Relaxed structures: AgGaTe2

The amount of As in AgGaTe2 was varied, by putting it in place of one Te atom in cells of 32 and 8 atoms. In each cell the atoms and the lattice relaxed.

AgGaTe2 (I-42d), relaxed in optB88-vdW (VASP):
{"group": "I-42d", "cell": {"a": 6.395, "c": 12.274}, "sites": [["Ag", "4a", 0, 0, 0], ["Ga", "4b", 0, 0, 0.5], ["Te", "8d", 0.2341, 0.75, 0.625]]}

AgGaTe2 (I-42d), relaxed in r2SCAN+D4+SOC (our DFT code):
{"group": "I-42d", "cell": {"a": 6.334, "c": 12.08}, "sites": [["Ag", "4a", 0, 0, 0], ["Ga", "4b", 0, 0, 0.5], ["Te", "8d", 0.2314, 0.75, 0.625]]}

As substituting for Te in AgGaTe2 (I-42d), 6.25% As, relaxed in r2SCAN (our DFT code):
32
Lattice="6.3078 6.3486 -0.0102 -6.3078 6.3486 0.0102 -0.02 -6.3486 12.0665" pbc="T T T"
Ag -0.002 0.005 -0.001
Ga 3.149 3.168 0.006
Ag -0.013 6.361 0.025
Ga -3.141 3.196 0.054
Te 1.679 4.749 1.527
Te -4.629 4.774 1.548
Te -1.749 7.904 1.541
Te -1.659 1.592 1.563
Ga 3.166 6.332 3.037
Ag -0.047 9.523 3.01
Ag 0.118 3.072 3.144
Ga -3.307 6.451 3.155
As 1.569 1.478 4.522
Te -1.589 4.879 4.478
Te 1.569 7.822 4.522
Te 4.728 4.879 4.567
Ga 0.138 0.102 5.9
Ag 3.021 3.072 5.901
Ag -3.122 3.174 6.045
Ga -0.027 6.332 6.008
Te 1.46 -1.575 7.507
Te -1.419 1.556 7.514
Te 4.798 1.592 7.482
Te 1.46 4.749 7.518
Ga -0.028 -3.152 9.001
Ag -3.156 0.013 9.03
Ag 3.141 0.005 9.046
Ga -0.01 3.168 9.039
Te -4.761 1.71 10.535
Te -1.594 -1.702 10.561
Te 1.572 1.71 10.586
Te -1.594 4.638 10.561

As substituting for Te in AgGaTe2 (I-42d), 6.25% As, relaxed in PBEsol (our DFT code):
32
Lattice="6.2153 6.2313 -0.0042 -6.2153 6.2313 0.0042 -0.0082 -6.2313 12.129" pbc="T T T"
Ag 0.002 0.001 0.003
Ga -3.102 3.131 0.042
Ag -0.011 6.236 0.024
Ga -3.104 9.338 0.015
Te 1.621 4.656 1.536
Te -1.608 1.56 1.558
Te -4.586 4.689 1.554
Te -1.68 7.756 1.552
Ag -0.036 9.349 3.029
Ag 0.097 3.023 3.132
Ga 3.122 6.209 3.054
Ga -3.259 6.346 3.171
As 1.551 1.516 4.547
Te -1.565 4.754 4.501
Te 1.551 7.711 4.547
Te 4.666 4.754 4.594
Ga 0.145 0.114 5.928
Ag 3.004 3.023 5.963
Ga -0.02 6.209 6.041
Ag -3.077 3.118 6.07
Te 1.472 -1.543 7.544
Te -1.434 1.524 7.546
Te 4.709 1.56 7.537
Te 1.481 4.656 7.559
Ga -0.011 -3.1 9.057
Ag -3.103 0.005 9.075
Ag 3.099 0.001 9.092
Ga -0.009 3.107 9.084
Te -1.561 -1.639 10.614
Te -4.674 1.64 10.594
Te 1.552 1.64 10.634
Te -1.561 4.591 10.614

As substituting for Te in AgGaTe2 (I-42d), 6.25% As, relaxed in HSE06 (our DFT code):
32
Lattice="6.3384 6.3546 -0.0069 -6.3384 6.3546 0.0069 -0.0137 -6.3546 12.0655" pbc="T T T"
Ag -0.01 6.36 0.025
Ga -3.17 9.524 0.014
Ga -3.159 3.198 0.052
Te 1.698 4.749 1.529
Te -4.638 4.783 1.548
Te -1.762 7.909 1.537
Te -1.68 1.588 1.553
Ga 3.18 6.337 3.037
Ag -0.045 9.531 3.004
Ag 0.097 3.08 3.134
Ga -3.319 6.462 3.159
As 1.579 1.491 4.523
Te -1.596 4.895 4.48
Te 1.579 7.822 4.523
Te 4.755 4.895 4.565
Ga 0.139 0.107 5.893
Ag 3.062 3.08 5.911
Ag -3.135 3.177 6.048
Ga -0.021 6.337 6.008
Te 1.459 -1.572 7.505
Te -1.417 1.555 7.515
Te 4.839 1.588 7.493
Te 1.461 4.749 7.516
Ga -0.021 -3.156 9
Ag -3.169 0.005 9.028
Ga -0.009 3.169 9.038
Ag 3.155 0.001 9.05
Te -4.775 1.721 10.531
Te -1.597 -1.715 10.559
Te 1.582 1.721 10.587
Te -1.597 4.634 10.559
Ag -6.348 0.001 12.068

As substituting for Te in AgGaTe2 (I-42d), 6.25% As, relaxed in LDA (CP2K):
32
Lattice="6.1864 6.2007 -0.003 -6.1864 6.2007 0.003 -0.0058 -6.2007 12.0673" pbc="T T T"
Ag 0.002 0.003 0.003
Ga -3.087 3.114 0.042
Ag -0.012 6.205 0.024
Ga -3.091 9.294 0.014
Te 1.616 4.633 1.53
Te -4.561 4.667 1.545
Te -1.675 7.72 1.544
Te -1.602 1.555 1.552
Ga 3.108 6.179 3.038
Ag -0.033 9.303 3.014
Ag 0.104 3.003 3.126
Ga -3.239 6.311 3.153
As 1.544 1.5 4.525
Te -1.554 4.733 4.477
Te 1.544 7.67 4.525
Te 4.643 4.733 4.572
Ga 0.142 0.111 5.899
Ag 2.985 3.003 5.923
Ag -3.064 3.102 6.038
Ga -0.019 6.179 6.011
Te 1.463 -1.534 7.507
Te -1.422 1.519 7.508
Te 4.691 1.555 7.497
Te 1.473 4.633 7.519
Ga -0.01 -3.086 9.01
Ag -3.085 0.005 9.028
Ag 3.087 0.003 9.046
Ga -0.006 3.093 9.038
Te -4.649 1.636 10.539
Te -1.552 -1.635 10.56
Te 1.546 1.636 10.58
Te -1.552 4.566 10.56

As substituting for Te in AgGaTe2 (I-42d), 25% As, relaxed in r2SCAN (our DFT code):
8
Lattice="0 -6.3475 0 -6.1685 0 0.0663 3.1484 3.1738 -5.9066" pbc="T T T"
Te 1.504 -1.609 -4.383
Te -1.407 1.565 -4.427
Ga -0.1 -3.075 -2.848
Ag -2.94 -0.073 -2.788
As -1.526 -1.71 -1.452
Te -4.61 -4.645 -1.419
Ga -2.953 -3.075 -0.056
Ag -0.112 -0.073 -0.115

As substituting for Te in AgGaTe2 (I-42d), 25% As, relaxed in PBEsol (our DFT code):
8
Lattice="0 -6.1469 0 -6.1467 0 0.0193 3.0919 3.0735 -5.9416" pbc="T T T"
Te -1.448 1.502 -4.451
Te 1.475 -1.572 -4.447
Ga -0.125 -2.972 -2.858
Ag -3.003 -0.091 -2.885
Te -4.605 -4.531 -1.469
As -1.532 -1.566 -1.478
Ga -2.939 -2.972 -0.099
Ag -0.061 -0.091 -0.071

As substituting for Te in AgGaTe2 (I-42d), 25% As, relaxed in optB88-vdW (VASP):
8
Lattice="0 -6.365 0 -6.2386 0 0.0638 3.1812 3.1825 -5.9714" pbc="T T T"
Te -1.432 1.551 -4.468
Te 1.525 -1.632 -4.442
Ga -0.114 -3.084 -2.87
Ag -3.007 -0.071 -2.846
As -1.544 -1.666 -1.469
Te -4.664 -4.674 -1.437
Ga -2.975 -3.084 -0.068
Ag -0.081 -0.071 -0.092

As substituting for Te in AgGaTe2 (I-42d), 25% As, relaxed in r2SCAN+D4+SOC (our DFT code):
8
Lattice="0 -6.3218 0 -6.1346 0 0.0615 3.1268 3.1609 -5.881" pbc="T T T"
Te 1.495 -1.599 -4.363
Te -1.406 1.561 -4.413
Ga -0.102 -3.065 -2.836
Ag -2.921 -0.07 -2.779
Te -4.586 -4.631 -1.416
As -1.519 -1.703 -1.447
Ga -2.936 -3.065 -0.058
Ag -0.117 -0.07 -0.115

As substituting for Te in AgGaTe2 (I-42d), 25% As, relaxed in LDA (CP2K):
8
Lattice="0 -6.1171 0 -6.1066 0 0.0134 3.066 3.0585 -5.9229" pbc="T T T"
Te 1.461 -1.558 -4.431
Te -1.442 1.501 -4.443
Ga -0.124 -2.96 -2.854
Ag -2.976 -0.093 -2.872
Te -4.577 -4.506 -1.469
As -1.523 -1.566 -1.476
Ga -2.923 -2.96 -0.097
Ag -0.071 -0.093 -0.079
